AgAu3Br3I (Cm)

AgAu3Br3I was built from Ag4Br3I (I-42m) by replacing 75% of the Ag by Na in an ordered pattern, then replacing Na by Au.

r2SCAN: meta-GGA DFT (our DFT code), gave the structure
HSE06: hybrid DFT (our DFT code), relaxed for itself
PBEsol: plane-wave DFT (our DFT code), relaxed for itself

Computing times, on virtual CPUs of a shared AMD EPYC server
Method | k-points | One run
r2SCAN (our DFT code) | 5×5×6 | 2.5 min on 1 CPU
PBEsol (our DFT code) | 5×5×6 | 78 s on 1 CPU
r2SCAN+SOC (our DFT code) | 5×5×6 | 2.5 min on 2 CPUs
mBEEF (VASP) | 5×5×6 | not given
RS-DDH (VASP) | 3×3×3 | not given
HSE06 (our DFT code) | 3×3×3 | 62 s on 2 CPUs
One run is the wall time to compute the 8-atom cell from scratch, at fixed geometry with those k-points, plus any analysis of its bands, orbitals and charges, which differs between methods. One run of RS-DDH (VASP) leaves out the run for its permittivity. Semilocal runs correct the energies, forces and stresses of HSE06 (our DFT code) for a coarse k-mesh, and a single run's time leaves them out.

An atom moved by 2.1 Å as the cell relaxed, so its bonds may not be those that it was built with. The cell's proportions changed by 66% as it relaxed. Spin-orbit coupling is left out of the properties listed below, though the crystal holds I. The formation energy's elemental references include the Br2 molecule and the I2 molecule. The HSE06 k-mesh is coarse, which can put its gap about 0.05 eV off.

The crystal is monoclinic (Cm). Its primitive cell in JSON:
{"lattice_angstrom": [[-4.2766, 2.0331, 7.5548], [2.0331, -4.2766, 7.5548], [4.0801, 4.0801, -8.6667]], "species": ["Br", "Br", "Br", "Au", "Au", "Au", "Ag", "I"], "fractional": [[0.6737, 0.6737, 0.2791], [0.1594, 0.5728, 0.2385], [0.5728, 0.1594, 0.2385], [0.0925, 0.7661, 0.1226], [0.366, 0.366, 0.6961], [0.7661, 0.0925, 0.1226], [0.8316, 0.8316, 0.236], [0.0378, 0.0378, 0.0664]]}

Method | Band gap (eV) | Formation energy (eV/atom) | Volume per atom (Å³) | Harmonic-mean electron mass (m_e)
r2SCAN | 2.48 | −0.241 | 33.29 | 0.646
HSE06 | 3.66 | −0.263 | 38.80 | 0.693
PBEsol | 1.61 | −0.143 | 31.04 | 0.716

In r2SCAN the gap is indirect; the valence edge is mainly Br p and Au d. Local-orbital optB88-vdW in the program SIESTA has no result, as its relaxation didn't settle in 14 steps.

At 0 K, r2SCAN finds a vibration that is very soft or unstable.